Relaxed structures: CdHgTe2

The outermost plane of Te on both faces of a (001) film of CdHgTe2 was replaced by S or Se. The film has 16 atoms in its cell. They relaxed, at the in-plane lattice that an earlier step gave it.

A (001) film of CdHgTe2, about 12 Å thick (on the ordered crystal's own axes), relaxed in PBEsol (GPAW):
16
Lattice="11.6054 0 0 0 4.6041 0 0 0 22.3736" pbc="T T F"
Te 11.581 3.453 6.077
Hg 1.276 1.151 6.894
Cd 5.324 3.453 7.263
Te 3.972 1.151 7.76
Hg 10.435 3.453 8.673
Te 7.566 3.453 8.864
Te 11.556 1.151 9.79
Cd 6.316 1.151 9.919
Cd 0.513 1.151 12.454
Te 5.754 1.151 12.584
Te 1.764 3.453 13.51
Hg 4.632 3.453 13.701
Te 9.774 1.151 14.614
Cd 11.127 3.453 15.11
Hg 7.079 1.151 15.479
Te 5.779 3.453 16.296

A (001) film of CdHgTe2, about 12 Å thick (on the ordered crystal's own axes), with S for the outermost Te, relaxed in PBEsol (GPAW):
16
Lattice="11.6054 0 0 0 4.6041 0 0 0 23.2639" pbc="T T F"
S 0.186 3.453 7.113
Cd 5.379 3.453 7.494
Hg 1.136 1.151 7.643
Te 4.019 1.151 7.99
Te 7.578 3.453 9.165
Hg 10.412 3.453 9.318
Cd 6.226 1.151 10.118
Te 11.486 1.151 10.461
Te 5.683 1.151 12.803
Cd 0.423 1.151 13.146
Hg 4.609 3.453 13.946
Te 1.775 3.453 14.099
Te 9.822 1.151 15.274
Hg 6.939 1.151 15.621
Cd 11.181 3.453 15.769
S 5.989 3.453 16.151

A (001) film of CdHgTe2, about 12 Å thick (on the ordered crystal's own axes), with S for the outermost Te, relaxed in r2SCAN (VASP):
16
Lattice="11.6054 0 0 0 4.6041 0 0 0 23.2639" pbc="T T F"
S 0.059 3.453 6.971
Hg 1.046 1.151 7.327
Cd 5.33 3.453 7.411
Te 3.933 1.151 7.908
Te 7.622 3.453 9.013
Hg 10.516 3.453 9.385
Cd 6.288 1.151 10.056
Te 0.021 1.151 10.483
Te 5.823 1.151 12.78
Cd 0.486 1.151 13.208
Hg 4.713 3.453 13.879
Te 1.819 3.453 14.25
Te 9.736 1.151 15.356
Hg 6.849 1.151 15.937
Cd 11.133 3.453 15.853
S 5.862 3.453 16.293

A (001) film of CdHgTe2, about 12 Å thick (on the ordered crystal's own axes), with Se for the outermost Te, relaxed in PBEsol (GPAW):
16
Lattice="11.6054 0 0 0 4.6041 0 0 0 23.2639" pbc="T T F"
Se 0.084 3.453 6.859
Hg 1.187 1.151 7.514
Cd 5.359 3.453 7.575
Te 4.006 1.151 8.083
Te 7.573 3.453 9.22
Hg 10.425 3.453 9.253
Cd 6.254 1.151 10.211
Te 11.532 1.151 10.369
Te 5.73 1.151 12.895
Cd 0.451 1.151 13.052
Te 1.77 3.453 14.044
Hg 4.623 3.453 14.011
Te 9.808 1.151 15.181
Hg 6.99 1.151 15.75
Cd 11.162 3.453 15.689
Se 5.887 3.453 16.405
